Relaxed structures: Pb2HfSnO6

In Pb2HfSnO6 at 2.5 GPa, every Hf atom was replaced by Ti, Zr or Nb. Each began in the structure of Pb2HfSnO6, and the atoms and the lattice relaxed at 2.5 GPa within its symmetry.

Pb2HfSnO6 (P4/mmm), at 2.5 GPa, relaxed in PBE (VASP):
{"group": "P4/mmm", "cell": {"a": 4.13, "c": 8.187}, "sites": [["Hf", "1a", 0, 0, 0], ["O", "2e", 0, 0.5, 0.5], ["O", "2f", 0, 0.5, 0], ["O", "2g", 0, 0, 0.2513], ["Pb", "2h", 0.5, 0.5, 0.2523], ["Sn", "1b", 0, 0, 0.5]]}

Pb2TiSnO6 (P4/mmm), at 2.5 GPa, relaxed in PBE (VASP):
{"group": "P4/mmm", "cell": {"a": 4.039, "c": 8.022}, "sites": [["O", "2e", 0, 0.5, 0.5], ["O", "2f", 0, 0.5, 0], ["O", "2g", 0, 0, 0.2405], ["Pb", "2h", 0.5, 0.5, 0.2399], ["Sn", "1b", 0, 0, 0.5], ["Ti", "1a", 0, 0, 0]]}

Pb2ZrSnO6 (P4/mmm), at 2.5 GPa, relaxed in PBE (VASP):
{"group": "P4/mmm", "cell": {"a": 4.149, "c": 8.215}, "sites": [["O", "2e", 0, 0.5, 0.5], ["O", "2f", 0, 0.5, 0], ["O", "2g", 0, 0, 0.2531], ["Pb", "2h", 0.5, 0.5, 0.2538], ["Sn", "1b", 0, 0, 0.5], ["Zr", "1a", 0, 0, 0]]}

Pb2NbSnO6 (P4/mmm), at 2.5 GPa, relaxed in PBE (VASP):
{"group": "P4/mmm", "cell": {"a": 4.108, "c": 8.209}, "sites": [["Nb", "1a", 0, 0, 0], ["O", "2e", 0, 0.5, 0.5], ["O", "2f", 0, 0.5, 0], ["O", "2g", 0, 0, 0.2407], ["Pb", "2h", 0.5, 0.5, 0.2538], ["Sn", "1b", 0, 0, 0.5]]}
